In2GaAsBi2 (I-4m2)

In2GaAsBi2 was modelled from In2GaAsSb2 (I-4m2; itself made from InSb by substitution) by replacing Sb by Bi.

We optimised the atoms and lattice with plane-wave r2SCAN in our DFT code, keeping the symmetry. For comparison we relaxed it with PBEsol (our DFT code), the machine-learned potential PET-MAD-S 1.6 and optB86b-vdW (VASP).

Computing times, on virtual CPUs of a shared AMD EPYC server
Method | k-points | One run
r2SCAN (our DFT code) | 8×8×8 | 1.7 min on 1 CPU
r2SCAN (VASP) | 8×8×8 | not given
PBEsol (our DFT code) | 8×8×8 | 52 s on 1 CPU
optB86b-vdW (VASP) | 8×8×8 | not given
r2SCAN+SOC (our DFT code) | 8×8×8 | 2.1 min on 2 CPUs
HSE06 (our DFT code) | 8×8×8 | 92 s on 12 CPUs
PET-MAD-S 1.6 | n/a | under 1 s on 1 CPU
One run is the wall time to compute the 6-atom cell from scratch, at fixed geometry with those k-points, plus any analysis of its bands, orbitals and charges, which differs between methods.

The density of states is a broadened average over interpolated bands, and can be 20% or more from the value at the Fermi level itself.

Property | Method and value
Formation energy (eV/atom) | r2SCAN gives −0.134, PBEsol gives −0.001, PET-MAD-S 1.6 gives −0.136
Volume per atom (Å³) | r2SCAN gives 32.87, PBEsol gives 32.46, PET-MAD-S 1.6 gives 32.82, optB86b-vdW gives 33.41
Bulk modulus (GPa) | PBEsol gives 43, PET-MAD-S 1.6 gives 43
Density of states at E_F (states/eV per atom) | r2SCAN gives 0.04, PBEsol gives 0.09, optB86b-vdW gives 0.11
Shear modulus (GPa) | PBEsol gives 18, PET-MAD-S 1.6 gives 22
Debye temperature from elasticity (K) | PBEsol gives 172, PET-MAD-S 1.6 gives 186

It has no band gap in r2SCAN. It has none in HSE06 either. r2SCAN-L in the program VASP has no result, as it failed a test of convergence.

At 0 K, r2SCAN finds no imaginary vibration at the zone centre.

The crystal is tetragonal (I-4m2). Its primitive cell in extended XYZ format, in Å:
6
Lattice="0 -4.5219 0 -4.5219 0 0 2.2609 -2.2609 -9.6442" pbc="T T T"
Ga 0 0 0
As 0 -2.261 -4.822
In -2.261 -2.261 -3.354
In 0 -4.522 -6.29
Bi -2.261 -4.522 -8.08
Bi -2.261 -4.522 -1.564